Orthorhombic PtNi5Si3 from first principles

This crystal was built from PtPd5Si3 (Amm2; itself made from Pd2Si by substitution) by replacing Pd by Ni.

Quantum ESPRESSO relaxed the cell in PBEsol, with GBRV 1.5 ultrasoft PBEsol pseudopotentials, cutoffs of 45 Ry for the orbitals and 360 Ry for the density, and Gaussian smearing of 0.1 eV. A copy was also relaxed with the machine-learned potential SevenNet-0 and PBE (VASP).

Computing times, on virtual CPUs of a shared server
Method | k-points | One run
PBEsol (Quantum ESPRESSO) | 10×6×6 | 3.3 min on 8 CPUs
PBE (VASP) | 10×6×6 | not given
r2SCAN (VASP) | 10×6×6 | not given
SevenNet-0 | n/a | under 1 s on 1 CPU
One run is the wall time to compute the 9-atom cell from scratch, at fixed geometry with those k-points, plus any analysis of its bands, orbitals and charges, which differs between methods.

The density of states is a broadened average over interpolated bands, and can be 20% or more from the value at the Fermi level itself. The properties listed below are for a state with no moment on Ni.

Orthorhombic, Amm2 (No. 38), with a = 3.309 Å, b = 10.420 Å, c = 6.003 Å
Si 4d (0, 0.1704, 0.497), 2b (1/2, 0, 0.008)
Ni 2a (0, 0, 0.256), 4d (0, 0.3688, 0.374), 4e (1/2, 0.1979, 0.196)
Pt 2b (1/2, 0, 0.602)

At 0 K, SevenNet-0 finds it unstable, with imaginary vibration in a supercell of 18 atoms (down to 27i cm⁻¹).

Formation energy (eV/atom): PBEsol gives −0.607, SevenNet-0 gives −0.579, PBE gives −0.563
Volume per atom (Å³): PBEsol gives 11.50, SevenNet-0 gives 11.89, PBE gives 11.93
Bulk modulus (GPa): SevenNet-0 gives 196
Density of states at E_F (states/eV per atom): PBEsol gives 0.24, PBE gives 0.26

It has no band gap in PBEsol.